Relaxed structures from a DFT study of Cr on In's site in ZnInGaO4 (R3m); ordered model, neutral

They can include metastable forms, forms that only their symmetry keeps from distorting, and reference structures, such as a clean host or a free molecule. Many lattices were held, and may come from another functional.

A supercell with the defect (1 Cr, 9 Ga, 8 In, 36 O and 9 Zn atoms, net moment 3 μB), relaxed in r2SCAN:
63
Lattice="-4.9757 -8.6182 0 -9.9514 0 0 3.3171 -3.8303 -8.603" pbc="T T T"
Zn -11.606 -12.446 -8.599
O -8.295 -10.534 -8.05
O -4.958 -10.525 -8.051
O -1.673 -10.506 -8.065
O -0.009 -7.655 -8.054
O -6.618 -7.648 -8.051
O -4.96 -4.814 -8.065
O -1.659 -4.797 -8.054
O 1.644 -4.795 -8.056
O -3.324 -7.664 -8.019
O -6.632 -3.831 -6.201
Ga -11.614 -10.55 -6.069
Ga -8.297 -10.537 -6.073
Ga -4.968 -10.534 -6.073
O -9.963 -9.582 -6.074
O -6.634 -9.577 -6.095
Ga -9.956 -7.66 -6.078
Ga -6.63 -7.655 -6.073
Ga -3.319 -7.663 -6.063
O -8.294 -6.698 -6.073
O -1.66 -6.706 -6.08
Ga -8.278 -4.78 -6.07
Ga -4.991 -4.785 -6.069
Ga -1.659 -4.795 -6.078
O -3.327 -3.84 -6.074
O 0.005 -3.836 -6.073
O -3.308 -9.584 -6.044
O -4.977 -6.693 -6.044
O -9.948 -7.664 -4.12
O -6.638 -7.664 -4.108
O -3.32 -7.663 -4.109
O -1.659 -4.785 -4.12
O -8.173 -4.719 -4.105
O -5.096 -4.713 -4.101
O -6.629 -2.059 -4.101
O -3.317 -1.916 -4.113
O -0.004 -1.917 -4.108
In -13.252 -9.605 -3.058
In -9.967 -9.604 -3.06
In -11.609 -6.704 -3.052
In -8.279 -6.675 -3.061
In -4.992 -6.675 -3.057
In -9.921 -3.833 -3.061
Cr -6.632 -3.83 -3.063
In -3.349 -3.831 -3.06
In -6.632 -9.575 -3.024
O -11.606 -8.63 -2.001
O -8.304 -8.612 -1.991
O -4.964 -8.612 -1.982
O -9.94 -5.74 -1.994
O -3.323 -5.738 -2.001
O -6.638 -5.602 -2.039
O -8.171 -2.949 -2.04
O -5.095 -2.944 -2.032
O -1.658 -2.886 -1.99
Zn -6.631 -5.716 -0.063
Zn -8.266 -2.884 -0.064
Zn -11.611 -8.625 -0.021
Zn -8.293 -8.616 -0.017
Zn -9.944 -5.74 -0.01
Zn -3.324 -5.742 -0.021
Zn -4.999 -2.886 -0.05
Zn -1.658 -2.873 -0.016

A supercell with the defect (1 Cr, 25 Ga, 24 In, 100 O and 25 Zn atoms, net moment 3 μB), relaxed in r2SCAN:
175
Lattice="-8.2929 -4.7879 8.603 0 9.5758 8.603 -8.2929 4.7879 -8.603" pbc="T T T"
Zn -8.293 4.788 -8.6
O -8.293 4.788 -6.195
Ga -9.934 3.84 -6.067
Ga -6.651 3.84 -6.067
Ga -8.293 6.683 -6.067
O -9.825 3.903 -4.103
O -6.761 3.903 -4.103
O -8.293 6.557 -4.103
In -13.261 1.919 -3.053
In -3.324 1.919 -3.053
In -9.93 1.955 -3.058
In -6.656 1.955 -3.058
In -11.565 4.787 -3.058
Cr -8.293 4.788 -3.061
In -5.021 4.787 -3.058
In -9.928 7.622 -3.058
In -6.658 7.622 -3.058
In -8.293 10.525 -3.053
O -11.595 2.881 -1.994
O -4.991 2.881 -1.994
O -8.293 3.023 -2.033
O -9.821 5.67 -2.033
O -6.764 5.67 -2.033
O -8.293 8.601 -1.994
Zn -8.293 2.904 -0.056
Zn -9.924 5.73 -0.056
Zn -6.661 5.73 -0.056
Zn -9.949 0.01 -0.01
Zn -6.636 0.01 -0.01
Zn -11.604 2.876 -0.014
Zn -4.981 2.876 -0.014
Zn -13.259 5.742 -0.01
Zn -3.326 5.742 -0.01
Zn -11.603 8.612 -0.01
Zn -8.293 8.612 -0.014
Zn -4.983 8.612 -0.01
O -9.935 1.93 0.547
O -6.65 1.93 0.547
O -11.589 4.795 0.547
O -4.996 4.795 0.547
O -9.947 7.639 0.547
O -6.639 7.639 0.547
O -13.266 1.917 0.558
O -3.319 1.917 0.558
O -8.293 4.788 0.583
O -8.293 10.531 0.558
Ga -11.615 -0.955 2.528
Ga -8.293 -0.954 2.529
Ga -4.971 -0.955 2.528
O -13.282 -0.005 2.533
O -9.955 0.005 2.511
O -6.631 0.005 2.511
O -3.303 -0.005 2.533
Ga -13.273 1.913 2.53
Ga -9.948 1.92 2.526
Ga -6.637 1.92 2.526
Ga -3.313 1.913 2.53
O -14.938 2.863 2.533
O -11.612 2.871 2.508
O -8.293 2.872 2.537
O -4.973 2.871 2.508
O -1.647 2.863 2.533
Ga -14.927 4.782 2.528
Ga -11.605 4.788 2.526
Ga -8.293 4.788 2.541
Ga -4.981 4.788 2.526
Ga -1.658 4.782 2.528
O -13.266 5.74 2.511
O -9.952 5.746 2.537
O -6.634 5.746 2.537
O -3.319 5.74 2.511
Ga -13.265 7.659 2.529
Ga -9.949 7.656 2.526
Ga -6.636 7.656 2.526
Ga -3.32 7.659 2.529
O -11.604 8.619 2.511
O -8.293 8.621 2.508
O -4.982 8.619 2.511
Ga -11.605 10.537 2.528
Ga -8.293 10.539 2.53
Ga -4.98 10.537 2.528
O -9.949 11.505 2.533
O -6.637 11.505 2.533
O -11.63 -0.954 4.482
O -8.293 -0.954 4.483
O -4.956 -0.954 4.482
O -13.275 1.911 4.488
O -9.96 1.914 4.488
O -6.626 1.914 4.488
O -3.311 1.911 4.488
O -14.934 4.769 4.482
O -11.615 4.781 4.488
O -8.293 4.788 4.496
O -4.97 4.781 4.488
O -1.652 4.769 4.482
O -13.265 7.659 4.483
O -9.948 7.669 4.488
O -6.637 7.669 4.488
O -3.32 7.659 4.483
O -11.597 10.548 4.482
O -8.293 10.541 4.488
O -4.989 10.549 4.482
In -8.293 -2.872 5.556
In -9.963 0.001 5.556
In -6.622 0.001 5.556
In -11.617 2.868 5.566
In -8.293 2.87 5.558
In -4.968 2.868 5.566
In -13.273 5.734 5.556
In -9.954 5.747 5.558
In -6.632 5.747 5.558
In -3.312 5.734 5.556
In -14.926 8.618 5.556
In -11.603 8.628 5.556
In -8.293 8.627 5.566
In -4.983 8.628 5.556
In -1.66 8.618 5.556
O -9.959 -1.914 6.613
O -6.627 -1.914 6.613
O -11.64 0.948 6.619
O -4.945 0.948 6.619
O -8.293 0.952 6.621
O -13.292 3.809 6.619
O -9.956 3.828 6.623
O -6.63 3.828 6.623
O -3.294 3.809 6.619
O -14.929 6.696 6.613
O -11.615 6.706 6.621
O -8.293 6.708 6.623
O -4.971 6.706 6.621
O -1.656 6.696 6.613
O -13.264 9.581 6.613
O -9.944 9.607 6.619
O -6.641 9.607 6.619
O -3.322 9.581 6.613
Zn -9.951 -1.916 8.586
Zn -6.635 -1.916 8.586
Zn -8.293 0.952 8.596
Zn -9.953 3.83 8.596
Zn -6.633 3.829 8.596
Zn -14.928 6.704 8.586
Zn -11.614 6.706 8.596
Zn -8.293 6.705 8.596
Zn -4.971 6.706 8.596
Zn -1.658 6.704 8.587
Zn -13.27 9.576 8.586
Zn -3.316 9.576 8.587
O -8.293 -2.856 9.15
O -9.958 -0.004 9.161
O -6.628 -0.004 9.161
O -11.614 2.871 9.16
O -8.293 2.87 9.159
O -4.972 2.871 9.16
O -13.275 5.742 9.161
O -9.954 5.747 9.159
O -6.632 5.747 9.159
O -3.31 5.742 9.16
O -14.913 8.61 9.15
O -11.61 8.626 9.161
O -8.293 8.623 9.16
O -4.975 8.626 9.16
O -1.673 8.61 9.15
O -8.293 0.955 11.112
Ga -8.293 2.872 11.13
O -9.953 3.829 11.114
O -6.633 3.829 11.114
Ga -9.952 5.746 11.13
Ga -6.633 5.746 11.13
O -11.612 6.705 11.112
O -8.293 6.705 11.114
O -4.973 6.705 11.112
O -8.293 2.87 13.084
O -9.953 5.747 13.084
O -6.632 5.747 13.084
O -8.293 4.788 15.225

A supercell with the defect (1 Cr, 9 Ga, 8 In, 36 O and 9 Zn atoms, net moment 3 μB), relaxed in HSE06:
63
Lattice="-4.9688 -8.6062 0 -9.9376 0 0 3.3125 -3.825 -8.6122" pbc="T T T"
O -4.953 -10.51 -8.05
O -1.669 -10.494 -8.065
O -6.611 -7.639 -8.05
O -0.008 -7.645 -8.054
O -4.954 -4.804 -8.065
O -1.656 -4.79 -8.054
O 1.644 -4.787 -8.055
O -8.283 -10.518 -8.049
O -3.319 -7.652 -8.019
O -6.623 -3.825 -6.192
Ga -11.598 -10.535 -6.071
Ga -8.286 -10.522 -6.075
Ga -4.961 -10.519 -6.076
O -9.95 -9.568 -6.074
O -6.625 -9.563 -6.091
Ga -3.314 -7.651 -6.065
Ga -9.943 -7.649 -6.08
Ga -6.621 -7.644 -6.075
O -8.282 -6.688 -6.072
O -1.658 -6.695 -6.079
Ga -8.266 -4.773 -6.07
Ga -4.985 -4.777 -6.071
Ga -1.657 -4.787 -6.08
O -3.323 -3.833 -6.074
O 0.005 -3.83 -6.072
O -3.303 -9.571 -6.047
O -4.971 -6.683 -6.047
O -9.934 -7.653 -4.121
O -6.628 -7.651 -4.109
O -3.316 -7.652 -4.112
O -1.656 -4.777 -4.121
O -8.165 -4.714 -4.105
O -5.085 -4.708 -4.101
O -6.62 -2.051 -4.101
O -3.314 -1.913 -4.113
O -0.002 -1.915 -4.109
In -13.233 -9.591 -3.065
In -9.953 -9.59 -3.067
In -11.592 -6.693 -3.063
In -8.267 -6.666 -3.068
In -4.985 -6.665 -3.065
In -9.907 -3.827 -3.068
Cr -6.623 -3.824 -3.07
In -3.343 -3.825 -3.067
In -6.623 -9.561 -3.035
O -8.162 -2.942 -2.05
O -11.589 -8.616 -2.014
O -8.29 -8.599 -2.004
O -4.957 -8.6 -1.997
O -9.926 -5.731 -2.009
O -3.318 -5.729 -2.014
O -6.628 -5.598 -2.05
O -5.084 -2.937 -2.043
O -1.655 -2.88 -2.003
Zn -6.622 -5.709 -0.065
Zn -8.256 -2.879 -0.065
Zn -4.992 -2.881 -0.053
Zn -11.595 -8.612 -0.025
Zn -8.281 -8.604 -0.021
Zn -4.965 -8.603 -0.003
Zn -9.931 -5.732 -0.016
Zn -3.319 -5.734 -0.025
Zn -1.655 -2.867 -0.021

A supercell with the defect (1 Cr, 9 Ga, 8 In, 36 O and 9 Zn atoms, net moment 3 μB), relaxed in PBEsol:
63
Lattice="-4.9748 -8.6167 0 -9.9497 0 0 3.3166 -3.8296 -8.5971" pbc="T T T"
Zn -11.604 -12.443 -8.593
O -1.675 -10.502 -8.062
O -0.009 -7.653 -8.051
O -4.958 -4.814 -8.062
O -1.658 -4.797 -8.051
O 1.643 -4.794 -8.051
O -8.294 -10.532 -8.046
O -4.954 -10.522 -8.047
O -3.324 -7.662 -8.014
O -6.616 -7.644 -8.047
O -6.63 -3.829 -6.208
Ga -11.612 -10.549 -6.063
Ga -8.295 -10.535 -6.068
Ga -4.966 -10.532 -6.068
O -9.963 -9.58 -6.068
O -6.632 -9.574 -6.095
Ga -9.955 -7.657 -6.074
Ga -6.628 -7.652 -6.068
Ga -3.318 -7.661 -6.057
O -8.293 -6.695 -6.065
O -1.66 -6.704 -6.077
Ga -8.275 -4.778 -6.062
Ga -4.991 -4.783 -6.063
Ga -1.659 -4.794 -6.074
O -3.327 -3.84 -6.068
O 0.006 -3.835 -6.066
O -3.306 -9.582 -6.033
O -4.976 -6.69 -6.032
O -9.947 -7.661 -4.114
O -6.637 -7.663 -4.102
O -3.319 -7.661 -4.103
O -1.658 -4.784 -4.115
O -8.16 -4.711 -4.095
O -5.106 -4.704 -4.091
O -6.627 -2.071 -4.091
O -3.314 -1.914 -4.107
O -0.006 -1.916 -4.102
In -13.249 -9.604 -3.056
In -9.966 -9.603 -3.058
In -8.278 -6.673 -3.057
In -4.992 -6.672 -3.055
In -9.918 -3.833 -3.058
Cr -6.631 -3.828 -3.06
In -3.349 -3.83 -3.057
In -6.631 -9.573 -3.017
In -11.607 -6.702 -3.048
O -11.604 -8.628 -1.998
O -8.303 -8.609 -1.988
O -4.962 -8.609 -1.979
O -9.939 -5.739 -1.989
O -3.323 -5.736 -1.998
O -6.637 -5.588 -2.042
O -8.159 -2.955 -2.042
O -5.105 -2.949 -2.035
O -1.658 -2.886 -1.988
Zn -6.63 -5.713 -0.068
Zn -8.264 -2.883 -0.069
Zn -5.001 -2.886 -0.054
Zn -11.609 -8.623 -0.021
Zn -8.291 -8.614 -0.017
Zn -9.941 -5.738 -0.007
Zn -3.324 -5.74 -0.021
Zn -1.657 -2.871 -0.016
